Relaxed structures: SrCl2

In SrCl2, every Sr atom was replaced by Ca or Ba. Each began in the structure of SrCl2, and the atoms and the lattice relaxed within its symmetry.

SrCl2 (Fm-3m), relaxed in LDA (VASP):
{"group": "Fm-3m", "cell": {"a": 6.813}, "sites": [["Cl", "8c", 0.25, 0.25, 0.25], ["Sr", "4a", 0, 0, 0]]}

CaCl2 (Fm-3m), relaxed in LDA (VASP):
{"group": "Fm-3m", "cell": {"a": 6.528}, "sites": [["Ca", "4a", 0, 0, 0], ["Cl", "8c", 0.25, 0.25, 0.25]]}

BaCl2 (Fm-3m), relaxed in LDA (VASP):
{"group": "Fm-3m", "cell": {"a": 7.122}, "sites": [["Ba", "4a", 0, 0, 0], ["Cl", "8c", 0.25, 0.25, 0.25]]}

CaCl2 (Fm-3m), held on the lattice of SrCl2, relaxed in PBEsol (Quantum ESPRESSO):
{"group": "Fm-3m", "cell": {"a": 6.906}, "sites": [["Ca", "4a", 0, 0, 0], ["Cl", "8c", 0.25, 0.25, 0.25]]}

CaCl2 (Fm-3m), held on the lattice of SrCl2, relaxed in LDA (VASP):
{"group": "Fm-3m", "cell": {"a": 6.812}, "sites": [["Ca", "4a", 0, 0, 0], ["Cl", "8c", 0.25, 0.25, 0.25]]}

CaCl2 (Fm-3m), held on the lattice of SrCl2, relaxed in r2SCAN (VASP):
{"group": "Fm-3m", "cell": {"a": 6.997}, "sites": [["Ca", "4a", 0, 0, 0], ["Cl", "8c", 0.25, 0.25, 0.25]]}
